Crystal record: Sc4In3N7 (R3m)

The starting structure is that of ScN (Fm-3m), with 3/7 of the Sc replaced by In in one ordered arrangement.

Method
PBE: plane-wave DFT (VASP), gave the structure
PET-OMAD-S: machine-learned potential, relaxed for itself
r2SCAN: meta-GGA DFT (VASP), at the PBE geometry

Computing times, on virtual CPUs of a shared server
Method | k-points | One run
PBE (VASP) | 9×9×9 | 3.5 min on 6 CPUs
r2SCAN (VASP) | 9×9×9 | 17 min on 12 CPUs
PET-OMAD-S | n/a | under 1 s on 1 CPU
One run is the wall time to compute the 14-atom cell from scratch, at fixed geometry with those k-points, plus any analysis of its bands, orbitals and charges, which differs between methods.

In PBE, the valence edge lies off the points of symmetry and was only roughly located, which at times puts the hole mass 10% or more off.

Structure
The crystal is trigonal (R3m). Its primitive cell in extended XYZ format, in Å:
14
Lattice="-3.2646 0 0 1.6323 -2.8272 0 1.6323 0.9424 18.4654" pbc="T T T"
N 1.632 -0.942 17.116
N 0 -1.885 14.619
N 0 0 11.856
N -1.632 -0.942 9.096
N 0 -1.885 6.553
N 0 0 3.967
N -1.632 -0.942 1.424
Sc 0 0 15.867
Sc 0 0 7.851
Sc -1.632 -0.942 5.26
Sc 0 -1.885 2.667
In 0 0 0.038
In 1.632 -0.942 13.232
In 0 -1.885 10.479

Sc has 6 N at 2.26 to 2.29 Å; In has 6 N at 2.33 to 2.34 Å.

Stability
At 0 K, PET-OMAD-S finds no imaginary vibration in a supercell of 56 atoms. In PBE another ordering, of space group R-3m, lies 8 meV/atom lower.

Properties
Band gap (eV): PBE gives 0.82, r2SCAN gives 1.21
Formation energy (eV/atom): PBE gives −0.938, PET-OMAD-S gives −1.109
Volume per atom (Å³): PBE gives 12.17, PET-OMAD-S gives 11.74
Bulk modulus (GPa): PET-OMAD-S gives 188
Harmonic-mean electron mass (m_e): PBE gives 0.526
Harmonic-mean hole mass (m_e): PBE gives 0.43

In PBE the gap is indirect; the valence edge is mainly N p; the conduction edge is mainly Sc d.